Crystal record: Bi2Cd (I4/mmm)

This crystal was derived from Bi2Pd (I4/mmm) by replacing Pd by Cd.

Method
Structure relaxed by PBE+D3(BJ) in our DFT code. Relaxed separately: LDA (VASP).

Computing times, on virtual CPUs of a shared Intel Xeon (Granite Rapids) server
Method | k-points | One run
PBE+D3(BJ) (our DFT code) | 10×10×10 | 47 s on 1 CPU
LDA (VASP) | 10×10×10 | not given
r2SCAN+rVV10 (our DFT code) | 10×10×10 | 51 s on 1 CPU
One run is the wall time to compute the 3-atom cell from scratch, at fixed geometry with those k-points, plus any analysis of its bands, orbitals and charges, which differs between methods.

The density of states is a broadened average over interpolated bands, and can be 20% or more from the value at the Fermi level itself. The Fermi velocity is from interpolated bands, which at times puts it 10 to 20% too low.

Properties
Property | Method and value
Formation energy (eV/atom) | PBE+D3(BJ) gives 0.095, LDA gives 0.133
Volume per atom (Å³) | PBE+D3(BJ) gives 27.89, LDA gives 26.99
Density of states at E_F (states/eV per atom) | PBE+D3(BJ) gives 0.57, LDA gives 0.57
Highest phonon at Γ (cm⁻¹) | PBE+D3(BJ) gives 99
Mean Fermi velocity (10⁵ m/s) | PBE+D3(BJ) gives 9.6, LDA gives 9.6

It has no band gap in PBE+D3(BJ), and the states at the Fermi level are mainly Bi p.

Stability
At 0 K, PBE+D3(BJ) finds a vibration that is very soft or unstable. In PBE+D3(BJ) it is unstable against its elements.

Structure
{"space_group": "I4/mmm (No. 139)", "abc_angstrom": [3.388, 3.388, 14.582], "angles": [90, 90, 90], "sites": [["Cd", "2a", 0, 0, 0], ["Bi", "4e", 0, 0, 0.3432]]}